Relaxed structures: GaSb

Films of GaSb with (110) faces were cut to different thicknesses. Each has the bulk's composition, and bare surfaces. The in-plane lattice was held at the bulk's, and all atoms relaxed.

The (110) surface of GaSb (F-43m), 6.4 Å film, relaxed in LDA (VASP):
6
Lattice="6.0566 0 0 0 4.2827 0 0 0 17.2831" pbc="T T F"
Sb 4.589 0 6.237
Ga 3.272 2.141 6.957
Ga 5.722 0 8.642
Sb 1.268 2.141 8.642
Ga 3.272 2.141 10.326
Sb 4.589 0 11.046

The (110) surface of GaSb (F-43m), 10.7 Å film, relaxed in LDA (VASP):
10
Lattice="6.0566 0 0 0 4.2827 0 0 0 21.5662" pbc="T T F"
Sb 4.639 0 6.239
Ga 3.363 2.141 6.997
Ga 5.891 0 8.575
Sb 1.361 2.141 8.649
Sb 4.436 0 10.783
Ga 2.908 2.141 10.783
Sb 1.361 2.141 12.917
Ga 5.891 0 12.992
Ga 3.363 2.141 14.569
Sb 4.639 0 15.327
